Relaxed structures from a DFT study of B on O's site in MgO (Fm-3m)

They can include metastable forms and reference structures, such as a clean host or a free molecule. Learned potentials proposed many of the starting structures, and made any amorphous part.

A periodic cell (BMg80O79, charge -1, atomic moments summing to 1.1 μB), relaxed in r2SCAN:
160
Lattice="-4.204 8.408 8.408 -8.408 8.408 -4.204 -4.204 -8.408 8.408" pbc="T T T"
Mg -8.429 6.287 -2.103
O -6.311 6.286 -2.106
O -8.495 8.322 -2.106
O -4.208 2.102 -0.008
Mg -2.12 2.101 -0.025
O -10.507 4.203 0.005
Mg -8.406 4.204 0.006
O -6.303 4.202 0
Mg -4.204 4.207 -0.002
O -8.412 6.294 0.006
Mg -6.308 6.304 0.007
Mg -8.398 8.418 -0.014
Mg -6.308 0.005 2.112
O -4.207 0.002 2.104
Mg -2.12 -0.02 2.1
O -10.51 2.098 2.084
Mg -8.397 2.101 2.102
O -6.291 2.103 2.094
Mg -4.202 2.103 2.099
O -2.121 2.097 2.092
Mg -10.509 4.212 2.101
O -8.403 4.205 2.097
Mg -6.306 4.203 2.107
O -4.203 4.203 2.098
O -10.511 6.317 2.093
Mg -8.408 6.306 2.102
O -6.305 6.295 2.11
Mg -10.51 8.409 2.097
O -8.413 8.407 2.107
Mg -6.307 8.4 2.103
O -10.525 10.509 2.11
Mg -8.418 10.511 2.102
Mg -10.508 12.608 2.092
O -10.512 -0.088 4.116
Mg -10.546 2.065 4.139
Mg -6.309 -2.093 4.211
O -4.205 -2.099 4.209
Mg -2.102 -2.098 4.205
Mg -8.421 0.011 4.216
O -6.298 0.004 4.208
Mg -4.206 -0.001 4.208
O -2.115 -0.002 4.208
O -8.364 2.102 4.164
Mg -6.302 2.104 4.202
O -4.204 2.102 4.204
Mg -2.106 2.1 4.206
Mg -12.601 4.191 4.213
O -10.509 4.246 4.163
Mg -8.417 4.194 4.218
O -6.292 4.206 4.2
Mg -4.202 4.205 4.2
O -2.11 4.2 4.2
Mg -10.508 6.308 4.197
O -8.404 6.318 4.199
Mg -6.306 6.303 4.203
O -4.202 6.303 4.199
Mg -12.611 8.405 4.206
O -10.512 8.41 4.204
Mg -8.409 8.408 4.198
O -6.309 8.409 4.199
O -12.608 10.51 4.212
Mg -10.514 10.509 4.202
O -8.417 10.51 4.2
O -10.513 12.605 4.204
Mg -6.304 -4.204 6.306
O -4.206 -4.2 6.293
Mg -8.402 -2.104 6.306
O -6.297 -2.111 6.307
Mg -4.202 -2.105 6.309
Mg -10.547 -0.065 6.268
O -8.366 -0.042 6.308
Mg -6.303 -0.006 6.311
O -4.204 0.001 6.31
Mg -12.676 2.066 6.267
B -10.51 2.102 6.306
Mg -8.343 2.138 6.345
O -6.286 2.107 6.316
Mg -4.205 2.102 6.309
O -12.653 4.245 6.304
Mg -6.287 4.224 6.309
O -4.2 4.202 6.305
Mg -10.473 4.269 6.343
O -8.321 4.29 6.31
Mg -12.618 6.308 6.306
O -10.505 6.326 6.31
Mg -8.387 6.325 6.307
O -6.286 6.326 6.302
Mg -4.2 6.308 6.302
O -12.608 8.409 6.309
Mg -10.509 8.408 6.305
O -8.41 8.414 6.301
Mg -6.302 8.41 6.301
Mg -12.607 10.509 6.315
O -10.51 10.51 6.306
Mg -8.412 10.511 6.297
O -12.61 12.606 6.311
Mg -10.511 12.612 6.307
O -8.412 12.611 6.303
O -4.292 -6.308 8.319
O -6.318 -4.2 8.402
O -8.408 -2.109 8.41
Mg -6.306 -2.102 8.408
O -4.204 -2.095 8.406
O -10.511 -0.042 8.449
Mg -8.419 0.013 8.399
O -6.293 -0.005 8.414
O -12.655 2.102 8.449
Mg -6.287 2.103 8.434
Mg -12.598 4.193 8.396
Mg -8.408 4.204 8.41
O -6.29 4.209 8.419
Mg -4.204 4.204 8.409
O -12.615 6.318 8.409
Mg -10.508 6.325 8.43
O -8.402 6.322 8.417
Mg -6.306 6.306 8.408
O -4.21 6.29 8.4
Mg -12.61 8.407 8.409
O -10.506 8.415 8.409
Mg -8.407 8.408 8.407
O -6.322 8.403 8.397
Mg -14.707 10.509 8.414
O -12.603 10.51 8.412
Mg -10.506 10.511 8.409
Mg -10.473 2.139 8.472
O -8.32 2.104 8.497
O -10.508 4.292 8.495
Mg -6.309 -4.198 10.505
Mg -8.41 -2.099 10.507
O -6.315 -2.093 10.509
O -8.406 -0.004 10.523
Mg -6.308 -0.001 10.51
O -10.509 2.106 10.528
Mg -8.39 2.103 10.53
O -6.282 2.101 10.538
O -12.618 4.206 10.52
Mg -10.51 4.225 10.529
O -8.403 4.209 10.531
Mg -6.31 4.202 10.516
O -14.715 6.283 10.486
Mg -12.612 6.306 10.51
O -10.51 6.329 10.534
Mg -8.412 6.304 10.515
O -6.326 6.286 10.515
Mg -14.714 8.387 10.491
O -12.606 8.407 10.5
Mg -6.303 -2.111 12.605
Mg -8.409 -0.006 12.608
O -6.304 -0.003 12.609
Mg -10.517 2.103 12.606
O -8.408 2.102 12.612
Mg -12.614 4.205 12.611
O -10.512 4.207 12.615
Mg -8.407 4.21 12.615
Mg -14.716 6.287 12.59
O -12.609 6.294 12.611
O -8.413 -0.005 14.693
O -10.534 2.103 14.685
Mg -8.426 2.101 14.694
Mg -8.407 0 16.814

A periodic cell (BMg80O79, charge +1, atomic moments summing to 1.2 μB), relaxed in r2SCAN:
160
Lattice="-4.204 8.408 8.408 -8.408 8.408 -4.204 -4.204 -8.408 8.408" pbc="T T T"
Mg -8.416 6.283 -2.106
O -6.302 6.263 -2.107
O -8.382 8.433 -2.112
O -4.214 2.102 -0.001
Mg -2.133 2.103 -0.026
O -10.506 4.209 -0.005
Mg -8.408 4.201 -0.004
O -6.311 4.198 0.005
Mg -4.212 4.202 0.001
Mg -10.504 6.311 -0.003
O -8.399 6.311 -0.007
Mg -6.304 6.283 0.01
O -10.498 8.416 -0.01
Mg -8.393 8.418 -0.012
Mg -6.307 0.003 2.108
O -4.209 0 2.103
Mg -2.123 -0.009 2.097
O -10.513 2.098 2.062
Mg -8.399 2.099 2.083
O -6.314 2.102 2.11
Mg -4.217 2.104 2.1
O -2.143 2.106 2.096
Mg -10.51 4.215 2.081
O -8.416 4.198 2.108
Mg -6.313 4.202 2.108
O -4.217 4.207 2.105
O -10.503 6.305 2.103
Mg -8.408 6.306 2.102
O -6.313 6.307 2.101
Mg -10.502 8.41 2.096
O -8.399 8.414 2.096
Mg -6.306 8.397 2.123
O -10.502 10.509 2.093
Mg -8.417 10.512 2.122
Mg -10.508 12.61 2.096
Mg -10.545 2.068 4.033
Mg -6.302 -2.099 4.208
O -4.197 -2.098 4.205
O -10.511 -0.03 4.175
Mg -8.405 -0.01 4.2
O -6.305 0.005 4.209
Mg -4.2 -0.001 4.203
O -8.434 2.093 4.231
Mg -6.287 2.099 4.198
O -4.204 2.102 4.204
Mg -2.121 2.105 4.21
O -10.52 4.183 4.227
Mg -8.422 4.194 4.216
O -6.318 4.196 4.214
Mg -4.207 4.204 4.206
O -2.102 4.199 4.199
O -12.606 6.308 4.205
Mg -10.511 6.329 4.194
O -8.417 6.301 4.212
Mg -6.312 6.301 4.208
O -4.211 6.302 4.203
Mg -12.604 8.41 4.203
O -10.505 8.414 4.2
Mg -8.408 8.411 4.208
O -6.31 8.403 4.209
O -12.603 10.509 4.205
Mg -10.508 10.51 4.205
O -8.41 10.51 4.206
Mg -12.607 12.609 4.202
O -10.508 12.604 4.198
O -12.611 14.712 4.205
Mg -6.303 -4.205 6.305
O -4.196 -4.206 6.306
Mg -8.382 -2.132 6.306
O -6.294 -2.11 6.308
Mg -4.196 -2.104 6.305
Mg -10.473 -0.172 6.271
O -8.378 -0.03 6.306
Mg -6.274 -0.025 6.308
O -4.19 -0.003 6.303
Mg -12.784 2.138 6.268
B -10.51 2.102 6.306
Mg -8.235 2.065 6.343
O -6.264 2.098 6.312
Mg -4.19 2.1 6.308
O -12.642 4.233 6.306
O -8.434 4.179 6.316
Mg -6.285 4.213 6.311
O -4.199 4.203 6.305
Mg -10.546 4.376 6.34
Mg -12.638 6.336 6.306
O -10.514 6.349 6.311
Mg -8.4 6.328 6.31
O -6.312 6.3 6.308
Mg -4.205 6.303 6.302
O -12.614 8.414 6.304
Mg -10.51 8.423 6.308
O -8.407 8.413 6.309
Mg -6.308 8.406 6.305
Mg -12.606 10.509 6.309
O -10.51 10.51 6.306
Mg -8.414 10.51 6.303
O -12.613 12.607 6.303
Mg -10.509 12.597 6.304
O -8.406 12.606 6.308
O -4.234 -6.306 8.379
O -6.314 -4.204 8.408
Mg -4.214 -4.199 8.405
O -8.414 -2.104 8.407
Mg -6.306 -2.102 8.408
O -10.499 0.021 8.385
Mg -8.398 -0.005 8.412
O -6.298 -0.001 8.408
O -12.586 2.111 8.381
O -8.378 2.102 8.437
Mg -6.275 2.101 8.435
Mg -12.614 4.214 8.411
O -10.508 4.234 8.438
Mg -8.403 4.209 8.418
O -6.303 4.203 8.406
O -12.612 6.312 8.408
Mg -10.511 6.336 8.435
O -8.409 6.308 8.407
Mg -6.306 6.306 8.408
Mg -12.613 8.411 8.405
O -10.512 8.415 8.414
Mg -8.413 8.411 8.41
O -6.309 8.409 8.41
Mg -4.208 8.403 8.398
O -12.61 10.509 8.406
Mg -10.511 10.51 8.407
Mg -10.474 2.136 8.578
Mg -6.338 -4.179 10.508
Mg -8.415 -2.1 10.511
O -6.318 -2.094 10.508
O -8.415 0.002 10.51
Mg -6.308 0 10.511
O -10.507 2.106 10.55
Mg -8.383 2.103 10.538
O -6.297 2.102 10.518
O -12.609 4.2 10.51
Mg -10.509 4.231 10.539
O -8.406 4.207 10.515
Mg -6.303 4.205 10.512
O -14.714 6.295 10.499
Mg -12.612 6.306 10.51
O -10.51 6.317 10.521
Mg -8.407 6.309 10.514
O -6.3 6.312 10.508
Mg -14.715 8.381 10.481
O -12.615 8.412 10.51
Mg -6.31 -2.105 12.608
Mg -8.412 -0.006 12.611
O -6.309 -0.004 12.606
Mg -10.514 2.103 12.621
O -8.408 2.102 12.612
Mg -6.302 2.101 12.603
Mg -12.61 4.201 12.614
O -10.507 4.208 12.618
Mg -8.404 4.21 12.613
Mg -14.713 6.276 12.585
O -12.611 6.3 12.612
O -8.41 -0.004 14.709
O -10.519 2.102 14.706
Mg -8.432 2.1 14.686

A periodic cell (BMg80O79, charge +3), relaxed in r2SCAN:
160
Lattice="-4.204 8.408 8.408 -8.408 8.408 -4.204 -4.204 -8.408 8.408" pbc="T T T"
Mg -8.404 6.226 -2.09
O -6.308 6.272 -2.101
O -8.252 8.562 -1.895
O -4.209 2.1 0.003
Mg -2.15 2.106 -0.041
Mg -8.419 4.167 0.01
O -6.314 4.19 0.003
Mg -4.216 4.195 -0.001
Mg -6.325 6.226 -0.001
O -8.42 6.261 0.01
Mg -8.615 8.199 0.206
O -4.216 0.003 2.106
Mg -2.178 0.003 2.114
O -10.513 2.096 2.08
Mg -8.403 2.098 2.089
O -6.319 2.104 2.115
Mg -4.237 2.111 2.093
O -2.132 2.103 2.102
Mg -10.515 4.199 2.091
O -8.418 4.188 2.123
Mg -6.316 4.194 2.108
O -4.222 4.218 2.101
O -10.511 6.296 2.11
O -6.33 6.336 2.074
O -8.421 8.396 2.143
O -10.478 10.495 2.062
Mg -10.504 12.597 2.083
Mg -8.418 6.251 2.158
Mg -10.562 8.402 2.151
Mg -6.327 8.411 2.179
Mg -8.409 10.496 2.176
Mg -10.512 2.099 4.084
Mg -2.155 -2.155 4.209
Mg -6.308 -2.102 4.209
O -4.216 -2.108 4.2
O -10.511 0.008 4.184
Mg -8.367 -0.005 4.164
O -6.31 0.003 4.208
Mg -4.233 -0.008 4.21
O -2.142 -0.011 4.211
O -12.6 2.1 4.186
Mg -6.298 2.105 4.202
O -4.217 2.105 4.199
Mg -2.179 2.089 4.195
O -10.523 4.165 4.249
Mg -8.415 4.188 4.224
O -6.317 4.205 4.212
Mg -4.216 4.208 4.202
O -12.611 6.31 4.205
Mg -10.515 6.321 4.211
O -8.414 6.288 4.225
Mg -6.31 6.302 4.217
O -4.21 6.303 4.196
Mg -12.615 8.414 4.214
O -10.514 8.41 4.211
Mg -8.421 8.397 4.24
O -6.314 8.404 4.218
O -12.603 10.513 4.195
Mg -10.515 10.506 4.213
O -8.41 10.503 4.215
Mg -12.606 12.604 4.203
O -10.507 12.6 4.187
O -12.593 14.751 4.24
O -8.449 2.087 4.252
Mg -10.329 -0.196 6.123
Mg -12.804 2.289 6.123
Mg -6.306 -4.207 6.306
O -4.202 -4.206 6.305
Mg -8.371 -2.152 6.306
O -6.309 -2.104 6.313
Mg -4.212 -2.103 6.305
O -8.391 0.01 6.312
Mg -6.279 -0.009 6.306
O -4.209 0 6.31
Mg -8.287 2.1 6.314
O -6.283 2.106 6.312
Mg -4.203 2.105 6.306
O -12.603 4.229 6.309
O -8.444 4.167 6.327
Mg -6.286 4.213 6.31
O -4.192 4.209 6.304
Mg -10.512 4.329 6.312
Mg -12.627 6.346 6.3
O -10.512 6.331 6.313
Mg -8.4 6.323 6.315
O -6.302 6.303 6.319
Mg -4.202 6.303 6.296
O -12.62 8.412 6.306
Mg -10.514 8.419 6.313
O -8.398 8.406 6.32
Mg -6.305 8.406 6.307
Mg -12.609 10.503 6.309
O -10.511 10.506 6.305
Mg -8.417 10.504 6.309
O -12.61 12.597 6.307
Mg -10.506 12.576 6.3
O -8.408 12.605 6.311
B -11.564 1.049 7.357
O -12.459 1.895 8.249
O -10.719 0.156 8.253
O -6.309 -4.201 8.417
Mg -4.208 -4.16 8.368
O -8.453 -2.066 8.397
Mg -6.306 -2.095 8.409
Mg -8.34 0.006 8.404
O -6.302 0.006 8.407
O -8.389 2.103 8.398
Mg -6.271 2.111 8.422
O -14.681 4.167 8.387
O -10.514 4.229 8.398
O -6.295 4.216 8.409
Mg -12.609 4.282 8.399
Mg -8.363 4.251 8.414
O -12.614 6.319 8.402
Mg -10.505 6.346 8.42
O -8.396 6.316 8.413
Mg -6.288 6.32 8.419
Mg -12.613 8.416 8.404
O -10.51 8.412 8.413
Mg -8.416 8.413 8.409
O -6.262 8.422 8.45
O -12.616 10.506 8.411
Mg -10.515 10.503 8.407
Mg -10.329 2.288 8.598
Mg -6.361 -4.158 10.505
Mg -8.432 -2.087 10.505
O -6.325 -2.093 10.506
O -8.457 0.015 10.47
Mg -6.305 0.003 10.512
O -10.516 2.102 10.536
O -6.308 2.099 10.507
O -12.602 4.166 10.469
O -8.412 4.205 10.502
Mg -6.301 4.195 10.512
O -14.713 6.293 10.498
Mg -12.613 6.313 10.502
O -10.518 6.31 10.512
Mg -8.417 6.312 10.512
O -6.273 6.337 10.524
Mg -14.708 8.394 10.473
O -12.617 8.41 10.509
Mg -10.513 8.413 10.505
Mg -8.37 2.106 10.556
Mg -10.512 4.248 10.556
Mg -6.314 -2.095 12.605
Mg -8.414 -0.005 12.612
O -6.32 -0.005 12.6
Mg -10.512 2.105 12.638
O -8.414 2.097 12.611
Mg -6.303 2.095 12.607
Mg -12.615 4.193 12.618
O -10.52 4.205 12.617
Mg -8.418 4.199 12.615
O -6.316 4.194 12.608
Mg -14.711 6.255 12.567
O -12.622 6.302 12.611
O -8.403 -0.002 14.703
O -10.51 2.098 14.717
Mg -8.417 2.106 14.684
Mg -8.398 0.006 16.742

A periodic cell (BMg80O79, charge -2, atomic moments summing to 0.6 μB), relaxed in r2SCAN:
160
Lattice="-4.204 8.408 8.408 -8.408 8.408 -4.204 -4.204 -8.408 8.408" pbc="T T T"
Mg -8.414 6.304 -2.104
O -6.302 6.285 -2.107
O -8.483 8.333 -2.104
O -4.207 2.102 -0.012
Mg -2.119 2.103 -0.024
O -10.504 4.204 0.003
Mg -8.405 4.207 0.004
O -6.301 4.2 -0.002
Mg -4.204 4.207 -0.002
Mg -10.504 6.314 -0.004
O -8.412 6.291 0.004
Mg -6.306 6.303 0.007
Mg -8.385 8.431 -0.026
Mg -6.306 0.006 2.114
O -4.201 0.004 2.099
Mg -2.104 -0.006 2.097
O -10.508 2.098 2.084
Mg -8.396 2.101 2.103
O -6.279 2.103 2.085
Mg -4.198 2.103 2.099
O -2.12 2.106 2.091
Mg -10.507 4.211 2.099
O -8.399 4.207 2.089
Mg -6.309 4.201 2.111
O -4.208 4.204 2.1
O -10.509 6.326 2.083
Mg -8.408 6.306 2.102
O -6.307 6.286 2.121
Mg -10.507 8.411 2.093
O -8.416 8.405 2.114
Mg -6.309 8.4 2.105
O -10.537 10.509 2.119
Mg -8.419 10.511 2.101
Mg -10.51 12.607 2.09
O -10.508 -0.117 4.088
O -8.329 2.103 4.13
O -10.506 4.282 4.126
Mg -6.306 -2.093 4.211
O -4.199 -2.099 4.205
Mg -12.592 0.017 4.216
Mg -8.424 0.016 4.224
O -6.283 0 4.202
Mg -4.201 -0.002 4.203
O -2.118 -0.001 4.205
Mg -10.542 2.071 4.183
Mg -6.301 2.101 4.205
O -4.204 2.102 4.204
Mg -2.107 2.103 4.204
Mg -12.595 4.187 4.22
Mg -8.43 4.181 4.23
O -6.29 4.205 4.203
Mg -4.207 4.206 4.206
O -2.125 4.204 4.206
Mg -10.509 6.309 4.197
O -8.403 6.321 4.201
Mg -6.312 6.298 4.209
O -4.208 6.303 4.203
Mg -12.612 8.405 4.206
O -10.514 8.412 4.207
Mg -8.411 8.405 4.2
O -6.312 8.407 4.2
O -12.609 10.51 4.215
Mg -10.517 10.509 4.202
O -8.421 10.509 4.199
O -10.516 12.604 4.205
Mg -6.296 -4.209 6.305
O -4.204 -4.201 6.285
Mg -8.389 -2.121 6.305
O -6.275 -2.132 6.304
Mg -4.195 -2.111 6.308
O -8.29 -0.117 6.308
Mg -10.475 -0.022 6.274
Mg -6.286 -0.019 6.31
O -4.199 0 6.308
Mg -12.632 2.137 6.27
B -10.51 2.102 6.306
Mg -8.388 2.067 6.341
O -6.287 2.098 6.317
Mg -4.209 2.101 6.31
Mg -10.544 4.226 6.338
Mg -6.304 4.21 6.311
O -4.207 4.2 6.309
O -12.73 4.321 6.304
O -8.333 4.279 6.308
Mg -12.631 6.325 6.307
O -10.514 6.327 6.31
Mg -8.402 6.308 6.308
O -6.29 6.323 6.304
Mg -4.202 6.309 6.306
O -12.608 8.415 6.313
Mg -10.509 8.405 6.307
O -8.412 8.411 6.301
Mg -6.301 8.409 6.304
Mg -12.608 10.511 6.317
O -10.51 10.51 6.306
Mg -8.412 10.509 6.295
O -12.607 12.609 6.311
Mg -10.51 12.615 6.305
O -8.412 12.605 6.3
O -4.319 -6.306 8.289
O -6.328 -4.197 8.395
O -8.406 -2.12 8.416
Mg -6.306 -2.102 8.408
O -4.206 -2.084 8.4
Mg -8.425 0.017 8.392
O -6.284 -0.007 8.421
Mg -10.477 2.134 8.429
Mg -6.289 2.101 8.432
Mg -12.595 4.189 8.388
Mg -8.427 4.187 8.395
O -6.289 4.21 8.419
Mg -4.207 4.207 8.41
O -12.621 6.329 8.415
Mg -10.511 6.325 8.428
O -8.401 6.324 8.415
Mg -6.306 6.306 8.408
O -4.211 6.288 8.401
Mg -12.61 8.408 8.414
O -10.503 8.416 8.408
Mg -8.404 8.405 8.407
O -6.322 8.402 8.397
Mg -14.706 10.51 8.417
O -12.599 10.511 8.413
Mg -10.503 10.511 8.41
O -10.513 -0.078 8.486
O -12.691 2.101 8.482
O -8.293 2.102 8.527
O -10.511 4.321 8.524
Mg -6.326 -4.185 10.506
Mg -8.417 -2.094 10.508
O -6.336 -2.073 10.512
O -8.408 -0.003 10.531
Mg -6.315 0.005 10.511
O -10.512 2.106 10.527
Mg -8.394 2.104 10.53
O -6.274 2.103 10.549
O -12.623 4.206 10.525
Mg -10.511 4.224 10.528
O -8.4 4.212 10.537
Mg -6.31 4.203 10.512
O -14.717 6.275 10.48
Mg -12.612 6.306 10.51
O -10.506 6.337 10.54
Mg -8.409 6.303 10.51
O -6.321 6.289 10.512
Mg -14.713 8.388 10.492
O -12.6 8.406 10.495
Mg -6.306 -2.111 12.605
Mg -8.411 -0.007 12.61
O -6.305 0 12.612
Mg -10.518 2.101 12.602
O -8.408 2.102 12.612
Mg -12.614 4.204 12.606
O -10.511 4.203 12.612
Mg -8.405 4.211 12.614
Mg -14.713 6.287 12.592
O -12.603 6.283 12.604
O -8.416 -0.008 14.687
O -10.541 2.101 14.675
Mg -8.421 2.1 14.693

A periodic cell (BMg80O79, atomic moments summing to 1.7 μB), relaxed in r2SCAN:
160
Lattice="-4.204 8.408 8.408 -8.408 8.408 -4.204 -4.204 -8.408 8.408" pbc="T T T"
Mg -8.423 6.29 -2.103
O -6.306 6.279 -2.102
O -8.44 8.376 -2.103
O -4.205 2.102 -0.006
Mg -2.116 2.102 -0.016
Mg -8.407 4.202 -0.001
O -6.305 4.2 0.001
Mg -4.205 4.202 -0.001
O -8.41 6.299 0
Mg -6.307 6.29 0.015
Mg -8.407 8.409 -0.004
Mg -6.305 0.001 2.105
O -4.206 -0.002 2.101
Mg -2.117 -0.016 2.1
O -10.508 2.102 2.075
Mg -8.391 2.102 2.088
O -6.296 2.102 2.094
Mg -4.207 2.102 2.098
O -2.13 2.102 2.101
Mg -10.508 4.22 2.087
O -8.405 4.204 2.097
Mg -6.305 4.202 2.105
O -4.206 4.206 2.101
O -10.51 6.315 2.094
Mg -8.408 6.306 2.102
O -6.307 6.297 2.11
Mg -10.511 8.409 2.099
O -8.411 8.407 2.107
Mg -6.308 8.392 2.117
O -10.52 10.51 2.111
Mg -8.425 10.51 2.116
Mg -10.511 12.611 2.099
Mg -10.509 2.102 4.083
O -2.101 -4.202 4.202
Mg -6.305 -2.1 4.207
O -4.204 -2.102 4.204
Mg -2.103 -2.1 4.202
Mg -12.608 0.001 4.206
O -10.508 -0.033 4.172
Mg -8.409 0.001 4.208
O -6.3 -0.001 4.206
Mg -4.204 -0.003 4.204
O -2.107 0 4.203
O -8.375 2.102 4.173
Mg -6.291 2.102 4.191
O -4.204 2.102 4.204
Mg -2.117 2.102 4.218
Mg -12.608 4.203 4.206
O -10.509 4.236 4.172
Mg -8.409 4.203 4.208
O -6.3 4.204 4.206
Mg -4.204 4.207 4.204
O -2.107 4.204 4.203
Mg -10.508 6.322 4.189
O -8.406 6.313 4.205
Mg -6.305 6.304 4.207
O -4.204 6.306 4.204
Mg -12.611 8.41 4.205
O -10.511 8.412 4.203
Mg -8.409 8.41 4.205
O -6.307 8.406 4.207
O -12.611 10.51 4.21
Mg -10.514 10.509 4.207
O -8.414 10.51 4.205
Mg -12.611 12.61 4.205
O -10.511 12.607 4.203
Mg -6.303 -4.206 6.305
O -4.202 -4.204 6.301
Mg -8.393 -2.118 6.308
O -6.297 -2.111 6.307
Mg -4.201 -2.105 6.305
Mg -10.51 -0.121 6.306
O -8.376 -0.033 6.307
Mg -6.291 -0.016 6.309
O -4.202 -0.002 6.307
Mg -12.734 2.102 6.306
B -10.51 2.102 6.306
Mg -8.286 2.102 6.307
O -6.278 2.102 6.308
Mg -4.2 2.102 6.31
O -12.644 4.236 6.305
O -8.376 4.236 6.307
Mg -6.291 4.22 6.309
O -4.202 4.206 6.307
Mg -10.51 4.325 6.306
Mg -12.627 6.322 6.305
O -10.51 6.333 6.306
Mg -8.393 6.322 6.308
O -6.297 6.315 6.307
Mg -4.201 6.308 6.305
O -12.613 8.412 6.307
Mg -10.51 8.413 6.306
O -8.407 8.412 6.305
Mg -6.303 8.409 6.305
Mg -12.61 10.51 6.31
O -10.51 10.51 6.306
Mg -8.41 10.51 6.302
O -12.613 12.608 6.307
Mg -10.51 12.607 6.306
O -8.407 12.608 6.305
O -4.235 -6.306 8.376
O -6.31 -4.204 8.405
O -8.409 -2.109 8.41
Mg -6.306 -2.102 8.408
O -4.203 -2.096 8.406
O -10.511 -0.033 8.44
Mg -8.412 0.001 8.406
O -6.302 -0.001 8.411
O -12.644 2.102 8.439
O -8.377 2.102 8.441
Mg -6.292 2.102 8.425
Mg -12.611 4.202 8.405
O -10.512 4.237 8.44
Mg -8.412 4.202 8.407
O -6.301 4.204 8.411
O -12.614 6.312 8.407
Mg -10.511 6.322 8.423
O -8.409 6.312 8.41
Mg -6.306 6.306 8.408
O -4.203 6.3 8.407
Mg -12.611 8.409 8.407
O -10.509 8.412 8.409
Mg -8.409 8.409 8.407
O -6.31 8.408 8.406
Mg -14.71 10.51 8.405
O -12.606 10.51 8.407
Mg -10.505 10.51 8.406
Mg -10.511 2.102 8.53
Mg -6.321 -4.188 10.508
Mg -8.411 -2.1 10.511
O -6.315 -2.093 10.51
O -8.409 0 10.516
Mg -6.309 0.001 10.511
O -10.512 2.102 10.538
Mg -8.394 2.102 10.525
O -6.297 2.102 10.519
O -12.615 4.204 10.515
Mg -10.512 4.22 10.525
O -8.41 4.204 10.516
Mg -6.309 4.203 10.511
O -14.713 6.297 10.502
Mg -12.612 6.306 10.51
O -10.511 6.315 10.519
Mg -8.411 6.304 10.511
O -6.315 6.297 10.51
Mg -14.712 8.392 10.495
O -12.609 8.407 10.505
Mg -6.307 -2.104 12.61
Mg -8.408 -0.002 12.612
O -6.305 -0.002 12.61
Mg -10.514 2.102 12.615
O -8.408 2.102 12.612
Mg -12.613 4.202 12.613
O -10.511 4.206 12.614
Mg -8.408 4.206 12.612
Mg -14.713 6.29 12.597
O -12.61 6.299 12.613
O -8.406 0 14.708
O -10.519 2.102 14.705
Mg -8.421 2.102 14.699
